Relaxed structures: AgAsS

One point defect at a time was put into AgAsS: S vacancy; As-on-S antisite; S interstitial. The perfect cell has 48 atoms. Its lattice was held, and the atoms relaxed.

AgAsS (Pnma), relaxed in r2SCAN+D3(BJ):
{"group": "Pnma", "cell": {"a": 11.966, "b": 3.823, "c": 6.015}, "sites": [["Ag", "4c", 0.1639, 0.25, 0.0662], ["As", "4c", 0.0103, 0.25, 0.3643], ["S", "4c", 0.1581, 0.75, 0.7887]]}

A neutral S vacancy in AgAsS (Pnma), 48-atom cell, relaxed in r2SCAN:
47
Lattice="0 7.7464 6.0389 0 -7.7464 6.0389 12.0254 0 0" pbc="T T T"
As 5.737 0.968 1.081
S 10.113 0.968 1.313
As 0.114 0.968 2.214
Ag 3.81 -0.393 2.507
Ag 3.81 2.329 2.507
Ag 7.849 0.968 2.582
Ag 7.983 -2.976 2.733
As 0.003 -0.984 3.84
As 0.003 2.921 3.84
As 11.933 -4.859 3.9
S 7.903 -0.968 4.328
S 7.903 2.905 4.328
S 7.825 -4.901 4.427
S 2.119 -0.908 4.529
S 2.119 2.845 4.529
S 1.904 -4.81 4.898
As 5.857 -0.951 5.212
As 5.857 2.887 5.212
As 5.803 -4.868 5.361
As 5.803 6.805 5.361
Ag 10.105 -0.957 5.633
Ag 10.105 2.893 5.633
Ag 10.014 -4.805 5.707
Ag 10.014 6.742 5.707
Ag 2.041 0.968 6.347
Ag 2.075 -2.68 6.4
Ag 2.075 4.617 6.4
Ag 2.128 -6.778 6.563
As 6.14 -2.879 6.894
As 6.154 0.968 6.869
As 6.14 4.815 6.894
S 10.141 -2.861 7.377
S 10.175 0.968 7.352
S 10.141 4.797 7.377
S 4.132 0.968 7.84
S 4.135 -2.98 7.888
S 4.135 4.916 7.888
As 0.161 -2.854 8.248
As 0.161 4.791 8.248
As 0.18 0.968 8.267
Ag 8.006 0.968 8.709
Ag 7.983 -2.834 8.772
Ag 4.006 -0.986 9.49
Ag 4.006 2.923 9.49
As 11.933 -0.951 9.939
S 7.825 -0.909 10.466
S 1.904 -1 10.937

A neutral S vacancy in AgAsS (Pnma), 48-atom cell, relaxed in PBEsol:
47
Lattice="0 7.7736 5.9067 0 -7.7736 5.9067 11.8511 0 0" pbc="T T T"
As 5.617 0.972 1.086
S 9.971 0.972 1.229
As 0.173 0.972 2.139
Ag 7.78 0.972 2.503
Ag 3.836 -0.402 2.619
Ag 3.836 2.345 2.619
Ag 7.877 -2.993 2.656
As 11.749 -4.882 3.845
As 11.835 -0.981 3.764
As 11.835 2.924 3.764
S 7.79 -0.974 4.154
S 7.79 2.918 4.154
S 7.729 -4.913 4.275
S 2.099 -0.912 4.515
S 2.099 2.855 4.515
S 1.914 -4.866 4.843
As 5.726 -0.94 5.034
As 5.726 2.883 5.034
As 5.688 -4.886 5.212
As 5.688 6.829 5.212
Ag 9.914 -0.95 5.503
Ag 9.914 2.893 5.503
Ag 9.839 -4.814 5.604
Ag 9.839 6.757 5.604
Ag 2.051 -2.749 6.244
Ag 2.003 0.972 6.232
Ag 2.051 4.692 6.244
Ag 2.317 -6.802 6.494
As 6.047 -2.88 6.72
As 6.057 0.972 6.695
As 6.047 4.824 6.72
S 9.977 0.972 7.143
S 9.971 -2.854 7.17
S 9.971 4.797 7.17
S 4.049 -3.029 7.749
S 4.042 0.972 7.71
S 4.049 4.972 7.749
As 0.179 -2.858 8.061
As 0.167 0.972 8.076
As 0.179 4.801 8.061
Ag 7.885 0.972 8.521
Ag 7.877 -2.838 8.563
Ag 3.907 -1.025 9.235
Ag 3.907 2.969 9.235
As 11.749 -0.948 9.752
S 7.729 -0.917 10.182
S 1.914 -0.965 10.749

A neutral S vacancy in AgAsS (Pnma), 48-atom cell, relaxed in r2SCAN+D3(BJ):
47
Lattice="0 7.6468 6.0146 0 -7.6468 6.0146 11.9655 0 0" pbc="T T T"
As 5.697 0.956 1.089
S 10.082 0.956 1.296
As 0.143 0.956 2.19
Ag 7.834 0.956 2.534
Ag 3.836 -0.401 2.577
Ag 3.836 2.312 2.577
Ag 7.933 -2.963 2.699
As 0.005 -0.968 3.822
As 0.005 2.88 3.822
As 11.869 -4.798 3.898
S 7.859 -0.96 4.286
S 7.859 2.872 4.286
S 7.78 -4.848 4.413
S 2.116 -0.905 4.524
S 2.116 2.816 4.524
S 1.896 -4.756 4.893
As 5.809 -0.939 5.153
As 5.809 2.85 5.153
As 5.759 -4.812 5.34
As 5.759 6.723 5.34
Ag 10.049 -0.94 5.584
Ag 10.049 2.852 5.584
Ag 9.959 -4.728 5.673
Ag 9.959 6.64 5.673
Ag 1.999 0.956 6.336
Ag 2.056 -2.645 6.399
Ag 2.056 4.556 6.399
Ag 2.229 -6.691 6.586
As 6.111 0.956 6.811
As 6.106 -2.829 6.85
As 6.106 4.741 6.85
S 10.11 0.956 7.322
S 10.086 -2.813 7.351
S 10.086 4.725 7.351
S 4.098 0.956 7.788
S 4.116 -2.928 7.861
S 4.116 4.84 7.861
As 0.163 -2.812 8.218
As 0.171 0.956 8.236
As 0.163 4.723 8.218
Ag 7.943 0.956 8.646
Ag 7.933 -2.773 8.713
Ag 3.975 -0.957 9.464
Ag 3.975 2.869 9.464
As 11.869 -0.937 9.912
S 7.78 -0.887 10.428
S 1.896 -0.979 10.908

A neutral As-on-S antisite in AgAsS (Pnma), 48-atom cell, relaxed in r2SCAN:
48
Lattice="0 7.7464 6.0389 0 -7.7464 6.0389 12.0254 0 0" pbc="T T T"
As 6.151 0.968 0.865
S 10.144 0.968 1.268
As 4.023 0.968 1.869
As 0.15 0.968 2.176
Ag 8.016 -2.878 2.63
Ag 8.035 0.968 2.645
Ag 4.01 -1.032 3.427
Ag 4.01 2.969 3.427
As 11.89 -4.84 3.816
As 11.89 -0.966 3.829
As 11.89 2.902 3.829
S 7.914 -4.822 4.266
S 7.889 -0.964 4.298
S 7.889 2.901 4.298
S 1.887 -4.829 4.741
S 1.867 -0.998 4.795
S 1.867 2.935 4.795
As 5.913 -4.862 5.236
As 5.875 -0.983 5.228
As 5.875 2.92 5.228
Ag 10.036 -4.866 5.634
Ag 10.038 -0.97 5.647
Ag 10.038 2.907 5.647
Ag 10.036 6.802 5.634
Ag 2.042 -6.778 6.344
Ag 1.998 -2.932 6.444
Ag 1.976 0.968 6.4
Ag 1.998 4.868 6.444
As 6.158 -2.928 6.863
As 6.121 0.968 6.853
As 6.158 4.865 6.863
S 10.134 -2.922 7.287
S 10.117 0.968 7.302
S 10.134 4.859 7.287
S 4.139 -2.882 7.797
S 4.102 0.968 7.782
S 4.139 4.818 7.797
As 0.119 -2.914 8.234
As 0.115 0.968 8.221
As 0.119 4.851 8.234
Ag 8.016 -2.932 8.669
Ag 7.977 0.968 8.677
Ag 4.057 -0.945 9.464
Ag 4.057 2.881 9.464
As 11.89 -0.97 9.855
S 7.914 -0.988 10.305
S 1.887 -0.981 10.78
As 5.913 -0.948 11.275

A neutral As-on-S antisite in AgAsS (Pnma), 48-atom cell, relaxed in PBEsol:
48
Lattice="0 7.7736 5.9067 0 -7.7736 5.9067 11.8511 0 0" pbc="T T T"
As 6.076 0.972 0.854
S 9.961 0.972 1.202
As 3.948 0.972 1.877
As 0.157 0.972 2.12
Ag 7.914 -2.883 2.589
Ag 7.93 0.972 2.613
Ag 3.936 -1.066 3.336
Ag 3.936 3.009 3.336
As 11.708 -4.858 3.743
As 11.697 -0.97 3.761
As 11.697 2.913 3.761
S 7.83 -4.834 4.124
S 7.805 -0.965 4.164
S 7.805 2.909 4.164
S 1.893 -4.854 4.68
S 1.863 -1.007 4.728
S 1.863 2.95 4.728
As 5.815 -4.889 5.11
As 5.774 -0.99 5.103
As 5.774 2.933 5.103
Ag 9.873 -4.885 5.526
Ag 9.873 6.829 5.526
Ag 9.868 -0.977 5.556
Ag 9.868 2.92 5.556
Ag 1.991 -6.802 6.207
Ag 1.975 0.972 6.225
Ag 1.985 -2.947 6.28
Ag 1.985 4.89 6.28
As 6.083 -2.944 6.719
As 6.051 0.972 6.713
As 6.083 4.888 6.719
S 9.96 -2.939 7.087
S 9.948 0.972 7.104
S 9.96 4.883 7.087
S 4.018 0.972 7.645
S 4.05 -2.867 7.656
S 4.05 4.81 7.656
As 0.135 -2.927 8.042
As 0.139 0.972 8.024
As 0.135 4.87 8.042
Ag 7.914 -2.947 8.496
Ag 7.886 0.972 8.511
Ag 3.982 -0.942 9.24
Ag 3.982 2.886 9.24
As 11.708 -0.972 9.65
S 7.83 -0.996 10.03
S 1.893 -0.976 10.587
As 5.815 -0.941 11.016

A neutral As-on-S antisite in AgAsS (Pnma), 48-atom cell, relaxed in r2SCAN+D3(BJ):
48
Lattice="0 7.6468 6.0146 0 -7.6468 6.0146 11.9655 0 0" pbc="T T T"
As 6.131 0.956 0.866
S 10.09 0.956 1.268
As 3.999 0.956 1.857
As 0.159 0.956 2.155
Ag 7.974 -2.833 2.613
Ag 7.995 0.956 2.635
Ag 3.999 -1.024 3.428
Ag 3.999 2.936 3.428
As 11.822 -4.776 3.798
As 11.831 -0.95 3.81
As 11.831 2.862 3.81
S 7.879 -4.758 4.251
S 7.857 -0.951 4.296
S 7.857 2.863 4.296
S 1.876 -4.762 4.714
S 1.865 -0.982 4.767
S 1.865 2.894 4.767
As 5.88 -4.804 5.216
As 5.842 -0.975 5.213
As 5.842 2.887 5.213
Ag 9.987 -4.809 5.6
Ag 10 -0.957 5.613
Ag 10 2.868 5.613
Ag 9.987 6.721 5.6
Ag 2.041 -6.691 6.311
Ag 1.985 -2.891 6.424
Ag 1.958 0.956 6.386
Ag 1.985 4.802 6.424
As 6.131 -2.893 6.843
As 6.089 0.956 6.834
As 6.131 4.805 6.843
S 10.076 -2.887 7.257
S 10.055 0.956 7.276
S 10.076 4.799 7.257
S 4.109 -2.846 7.762
S 4.068 0.956 7.751
S 4.109 4.757 7.762
As 0.119 -2.877 8.193
As 0.112 0.956 8.184
As 0.119 4.789 8.193
Ag 7.974 -2.902 8.628
Ag 7.929 0.956 8.633
Ag 4.043 -0.935 9.44
Ag 4.043 2.847 9.44
As 11.822 -0.959 9.813
S 7.879 -0.977 10.266
S 1.876 -0.973 10.729
As 5.88 -0.931 11.231
